Relaxed structures: MnPt3

In MnPt3, one Mn atom in 8 was replaced by Li, Ge or As. All runs used one cell of 32 atoms, in which the atoms and the lattice relaxed.

Li substituting for Mn in MnPt3 (Pm-3m), 1 in 8, spin-polarized, relaxed in r2SCAN:
{"group": "Pm-3m", "cell": {"a": 7.803}, "sites": [["Li", "1a", 0, 0, 0], ["Mn", "1b", 0.5, 0.5, 0.5], ["Mn", "3c", 0, 0.5, 0.5], ["Mn", "3d", 0, 0, 0.5], ["Pt", "12i", 0, 0.2491, 0.2491], ["Pt", "12j", 0.2495, 0.2495, 0.5]]}

Li substituting for Mn in MnPt3 (Pm-3m), 1 in 8, spin-polarized, relaxed in PBEsol:
{"group": "Pm-3m", "cell": {"a": 7.732}, "sites": [["Li", "1a", 0, 0, 0], ["Mn", "1b", 0.5, 0.5, 0.5], ["Mn", "3c", 0, 0.5, 0.5], ["Mn", "3d", 0, 0, 0.5], ["Pt", "12i", 0, 0.2496, 0.2496], ["Pt", "12j", 0.2496, 0.2496, 0.5]]}

Ge substituting for Mn in MnPt3 (Pm-3m), 1 in 8, spin-polarized, relaxed in r2SCAN:
{"group": "Pm-3m", "cell": {"a": 7.826}, "sites": [["Ge", "1a", 0, 0, 0], ["Mn", "1b", 0.5, 0.5, 0.5], ["Mn", "3c", 0, 0.5, 0.5], ["Mn", "3d", 0, 0, 0.5], ["Pt", "12i", 0, 0.2505, 0.2505], ["Pt", "12j", 0.2501, 0.2501, 0.5]]}

Ge substituting for Mn in MnPt3 (Pm-3m), 1 in 8, spin-polarized, relaxed in PBEsol:
{"group": "Pm-3m", "cell": {"a": 7.754}, "sites": [["Ge", "1a", 0, 0, 0], ["Mn", "1b", 0.5, 0.5, 0.5], ["Mn", "3c", 0, 0.5, 0.5], ["Mn", "3d", 0, 0, 0.5], ["Pt", "12i", 0, 0.2512, 0.2512], ["Pt", "12j", 0.2504, 0.2504, 0.5]]}

As substituting for Mn in MnPt3 (Pm-3m), 1 in 8, spin-polarized, relaxed in r2SCAN:
{"group": "Pm-3m", "cell": {"a": 7.836}, "sites": [["As", "1a", 0, 0, 0], ["Mn", "1b", 0.5, 0.5, 0.5], ["Mn", "3c", 0, 0.5, 0.5], ["Mn", "3d", 0, 0, 0.5], ["Pt", "12i", 0, 0.2517, 0.2517], ["Pt", "12j", 0.2504, 0.2504, 0.5]]}

As substituting for Mn in MnPt3 (Pm-3m), 1 in 8, spin-polarized, relaxed in PBEsol:
{"group": "Pm-3m", "cell": {"a": 7.764}, "sites": [["As", "1a", 0, 0, 0], ["Mn", "1b", 0.5, 0.5, 0.5], ["Mn", "3c", 0, 0.5, 0.5], ["Mn", "3d", 0, 0, 0.5], ["Pt", "12i", 0, 0.2523, 0.2523], ["Pt", "12j", 0.2505, 0.2505, 0.5]]}
